Relaxed structures: AuAgS4

In AuAgS4, one S atom in 16 (site 1 of 2) was replaced by P, As or Se. All runs used one cell of 24 atoms, in which the atoms and the lattice relaxed.

AuAgS4 (P2/c), relaxed in r2SCANh (VASP):
{"group": "P2/c", "cell": {"a": 8.04, "b": 4.263, "c": 8.61, "beta": 122.02}, "sites": [["Ag", "2e", 0, 0.0222, 0.75], ["Au", "2b", 0.5, 0.5, 0], ["S", "4g", 0.2197, 0.4272, 0.7005], ["S", "4g", 0.2984, 0.1644, 0.5513]]}

P substituting for S (site 1 of 2) in AuAgS4 (P2/c), 1 in 16, relaxed in r2SCAN (our DFT code):
24
Lattice="-0.0133 8.4067 0.0198 -4.5582 0.0231 7.3854 8.0317 4.1912 0.0323" pbc="T T T"
S 2.165 3.547 0.416
S 2.143 7.744 0.426
S 0.835 2.439 1.535
S 0.811 6.603 1.514
Ag -1.134 8.376 1.841
Ag 6.88 8.375 1.873
S 4.891 6.625 2.212
S 4.949 10.835 2.27
S 3.57 7.752 3.314
S 3.651 3.544 3.367
Au 1.753 2.125 3.728
Au 1.714 6.296 3.712
S -0.149 4.85 4.104
S -0.232 9.194 4.079
S -1.452 5.997 5.207
P -1.553 1.787 5.269
Ag -3.342 4.134 5.479
Ag -3.385 8.448 5.581
S 2.619 6 5.906
S 2.673 10.175 5.918
S 1.308 4.886 7.029
S 1.31 9.097 7.029
Au -0.531 2.137 7.392
Au -0.562 6.32 7.404

P substituting for S (site 1 of 2) in AuAgS4 (P2/c), 1 in 16, relaxed in PBEsol (our DFT code):
24
Lattice="-0.0505 8.08 0.0495 -4.554 0.0687 7.2891 7.9367 3.9928 0.0043" pbc="T T T"
S 2.131 3.457 0.386
S 2.106 7.496 0.427
S 0.786 2.311 1.485
S 0.745 6.308 1.479
Ag 6.781 8.018 1.833
Ag -1.143 8.054 1.856
S 4.821 6.331 2.208
S 4.854 10.377 2.269
S 3.587 3.477 3.291
S 3.481 7.503 3.265
Au 1.708 2.048 3.656
Au 1.644 6.031 3.661
S -0.206 4.571 4.075
S -0.266 8.756 4.067
P -1.564 1.799 5.141
S -1.501 5.803 5.126
Ag -3.386 0.09 5.492
Ag 4.512 8.072 5.453
S 2.56 5.8 5.834
S 2.587 9.835 5.866
S 1.233 4.653 6.943
S 1.207 8.71 6.95
Au -0.576 2.088 7.281
Au -0.617 6.101 7.311

As substituting for S (site 1 of 2) in AuAgS4 (P2/c), 1 in 16, relaxed in r2SCAN (our DFT code):
24
Lattice="-0.0431 8.4329 0.0594 -4.5729 0.0731 7.3995 8.03 4.1757 0.0444" pbc="T T T"
Au 4.033 2.124 0.04
S 2.169 3.558 0.402
S 2.133 7.748 0.457
S 0.835 2.456 1.526
S 0.801 6.597 1.542
Ag -1.148 4.215 1.864
Ag -1.146 8.406 1.879
S 4.88 6.652 2.249
S 4.919 10.876 2.349
S 3.551 7.771 3.348
S 3.639 3.573 3.381
Au 1.752 2.139 3.713
Au 1.696 6.31 3.747
S -0.183 9.143 4.09
S -0.177 4.868 4.152
As -1.603 1.855 5.217
S -1.465 6.044 5.245
Ag 4.568 8.466 5.59
Ag -3.501 8.411 5.673
S 2.603 6.038 5.941
S 2.615 10.254 5.965
S 1.289 4.942 7.078
S 1.258 9.177 7.098
Au -0.58 6.381 7.448

As substituting for S (site 1 of 2) in AuAgS4 (P2/c), 1 in 16, relaxed in PBEsol (our DFT code):
24
Lattice="-0.0703 8.0851 0.083 -4.5742 0.1062 7.3137 7.9425 3.9775 0.0091" pbc="T T T"
Au 3.99 2.028 0.033
S 2.137 3.463 0.379
S 2.1 7.49 0.453
S 0.789 2.316 1.479
S 0.74 6.295 1.505
Ag -1.145 4.042 1.845
Ag -1.158 8.06 1.888
S 4.819 6.341 2.235
S 4.839 10.389 2.346
S 3.578 3.494 3.309
S 3.475 7.501 3.296
Au 1.71 2.055 3.647
Au 1.628 6.034 3.695
S -0.238 4.577 4.121
S -0.212 8.693 4.075
As -1.612 1.875 5.102
S -1.518 5.834 5.165
Ag 4.43 8.15 5.514
Ag 4.4 12.103 5.641
S 2.543 5.821 5.869
S 2.539 9.878 5.91
S 1.213 4.689 6.99
S 1.162 8.757 7.015
Au -0.636 6.141 7.356

Se substituting for S (site 1 of 2) in AuAgS4 (P2/c), 1 in 16, relaxed in r2SCAN (our DFT code):
24
Lattice="0.0142 8.5159 0.024 -4.6023 0.0129 7.3765 8.0747 4.2712 0.0044" pbc="T T T"
Au 4.056 2.165 0.043
S 2.178 3.593 0.392
S 2.163 7.814 0.394
S 0.855 2.453 1.483
S 0.851 6.68 1.501
Ag -1.13 4.192 1.864
Ag -1.128 8.449 1.855
S 4.939 6.729 2.205
S 4.968 10.986 2.265
S 3.605 3.584 3.329
S 3.607 7.843 3.314
Au 1.744 6.398 3.704
Au 1.768 10.64 3.7
S -0.069 9.163 4.038
S -0.12 4.96 4.085
Se -1.531 1.892 5.147
S -1.45 6.08 5.188
Ag 4.611 8.614 5.544
Ag 4.577 4.3 5.56
S 2.635 6.098 5.906
S 2.643 10.345 5.911
S 1.312 4.974 7.012
S 1.314 9.239 7.033
Au -0.561 6.406 7.387

Se substituting for S (site 1 of 2) in AuAgS4 (P2/c), 1 in 16, relaxed in PBEsol (our DFT code):
24
Lattice="0.014 8.1952 0.0239 -4.5967 0.0127 7.2992 7.9904 4.1104 -0.0419" pbc="T T T"
Au 4.016 2.086 0.022
S 2.154 3.517 0.375
S 2.14 7.578 0.377
S 0.814 2.335 1.436
S 0.813 6.404 1.454
Ag -1.127 4.023 1.841
Ag 6.862 12.23 1.793
S 4.9 6.45 2.167
S 4.927 10.545 2.229
S 3.552 7.606 3.246
S 3.55 3.505 3.262
Au 1.704 6.161 3.642
Au 1.728 10.238 3.637
S -0.144 4.717 4.028
S -0.09 8.759 3.985
Se -1.568 1.864 5.059
S -1.487 5.877 5.102
Ag 4.529 8.289 5.442
Ag 4.497 4.154 5.458
S 2.594 5.891 5.829
S 2.605 9.978 5.832
S 1.254 4.726 6.903
S 1.258 8.833 6.925
Au -0.597 6.164 7.287

Se substituting for S (site 1 of 2) in AuAgS4 (P2/c), 1 in 16, relaxed in r2SCANh (VASP):
24
Lattice="0.0139 8.5632 0.0234 -4.5871 0.0127 7.3267 8.0632 4.2946 0.0137" pbc="T T T"
Au 4.05 2.176 0.048
S 2.184 3.598 0.393
S 2.167 7.841 0.394
S 0.87 2.463 1.47
S 0.866 6.712 1.489
Ag -1.126 4.19 1.851
Ag 6.938 12.764 1.855
S 4.92 6.763 2.201
S 4.948 11.042 2.262
S 3.596 3.587 3.313
S 3.599 7.871 3.297
Au 1.747 6.434 3.683
Au 1.769 10.698 3.68
S -0.058 9.229 4.014
S -0.107 5.003 4.061
Se -1.509 1.905 5.109
S -1.426 6.118 5.15
Ag 4.576 4.352 5.532
Ag 4.613 8.691 5.516
S 2.625 6.137 5.878
S 2.631 10.405 5.883
S 1.311 5.018 6.969
S 1.312 9.303 6.99
Au -0.551 6.441 7.341
